Relaxed structures: CuTe

Sheets with different numbers of (001) layers were taken from layered CuTe, stacked as in the bulk. Each sheet stands free in vacuum, and its atoms and in-plane lattice relaxed.

A sheet of CuTe (Pmmn), 2 layers, relaxed in PBE+D3(BJ) (VASP):
8
Lattice="3.145 0 0 0 3.9689 0 0 0 23.7575" pbc="T T F"
Te 0 0 6.481
Cu 0 1.984 8.155
Cu 1.572 0 8.738
Te 1.572 1.984 10.397
Te 0 0 13.36
Cu 0 1.984 15.019
Cu 1.572 0 15.603
Te 1.572 1.984 17.276
